Monoclinic CsNa4H5 from first principles

CsNa4H5 was modelled from CsK4H5 (C2/m) by replacing K by Na.

Method
Structure relaxed by r2SCAN in our DFT code. Also run on that structure: the hybrid HSE06 (our DFT code). Relaxed separately: PBEsol (our DFT code).

Computing times, on virtual CPUs of a shared AMD EPYC server
Method | k-points | One run
r2SCAN (our DFT code) | 7×7×7 | 59 s on 1 CPU
PBEsol (our DFT code) | 7×7×7 | 36 s on 1 CPU
r2SCAN+D3(BJ) (our DFT code) | 7×7×7 | 27 s on 1 CPU
HSE06 (our DFT code) | 4×4×4 | 32 s on 1 CPU
DD-RSH-CAM (VASP) | 4×4×4 | not given
One run is the wall time to compute the 10-atom cell from scratch, at fixed geometry with those k-points, plus any analysis of its bands, orbitals and charges, which differs between methods. One run of DD-RSH-CAM (VASP) leaves out the run for its permittivity.

Properties
Band gap (eV): r2SCAN gives 3.03, HSE06 gives 3.60, PBEsol gives 2.48
Formation energy (eV/atom): r2SCAN gives −0.227, PBEsol gives −0.163
Volume per atom (Å³): r2SCAN gives 18.26, PBEsol gives 17.96
Mean static permittivity: r2SCAN gives 10.1, PBEsol gives 10.9
Bulk modulus (GPa): PBEsol gives 15
Harmonic-mean electron mass (m_e): r2SCAN gives 0.792, PBEsol gives 0.724

In r2SCAN the valence edge is mainly H s; the conduction edge is mainly Na s and Cs d. The hybrid DD-RSH-CAM in the program VASP disagrees on the band gap, giving 5.46 eV. Local-orbital LDA in the program CP2K disagrees on the volume per atom, giving 16.07 Å³.

Stability
At 0 K, r2SCAN finds no imaginary vibration at the zone centre, though the machine-learned potential PET-MAD-S 1.6 finds a vibration that is very soft or unstable.

Structure
The crystal is monoclinic (C2/m). Its primitive cell in POSCAR format:
CsNa4H5
1.0
1.0179 -3.39 0
-5.965 0.0567 -0.0309
-2.0245 1.2399 -9.0657
H Na Cs
5 4 1
Direct
0 0.5 0.5
0.7852 0.9085 0.6619
0.2148 0.0915 0.3381
0.5899 0.3648 0.8149
0.4101 0.6352 0.1851
0.836 0.3953 0.2766
0.164 0.6047 0.7234
0.6058 0.8003 0.4114
0.3942 0.1997 0.5886
0 0 0